Relaxed structures: TiO2

The crystal structure of TiO2 at 7.5 GPa was changed from P21/c to rutile, fluorite, P42/nmc or Pca21. The composition was held, and the atoms and the lattice relaxed at 7.5 GPa within each structure's symmetry.

TiO2 (P42/mnm), at 7.5 GPa, relaxed in PBEsol (VASP):
{"group": "P4_2/mnm", "cell": {"a": 4.537, "c": 2.925}, "sites": [["O", "4f", 0.1966, 0.8034, 0.5], ["Ti", "2a", 0, 0, 0]]}

TiO2 (Fm-3m), at 7.5 GPa, relaxed in PBEsol (VASP):
{"group": "Fm-3m", "cell": {"a": 4.741}, "sites": [["O", "8c", 0.25, 0.25, 0.25], ["Ti", "4a", 0, 0, 0]]}

TiO2 (P42/nmc), at 7.5 GPa, relaxed in PBEsol (VASP):
{"group": "P4_2/nmc", "origin": 2, "cell": {"a": 3.339, "c": 4.987}, "sites": [["O", "4d", 0.25, 0.25, 0.4263], ["Ti", "2b", 0.25, 0.75, 0.75]]}

TiO2 (Pca21), at 7.5 GPa, relaxed in PBEsol (VASP):
{"group": "Pca2_1", "cell": {"a": 4.916, "b": 4.631, "c": 4.723}, "sites": [["O", "4a", 0.1243, 0.0754, 0.8625], ["O", "4a", 0.2339, 0.5481, 0.4989], ["Ti", "4a", 0.0382, 0.27, 0.2516]]}
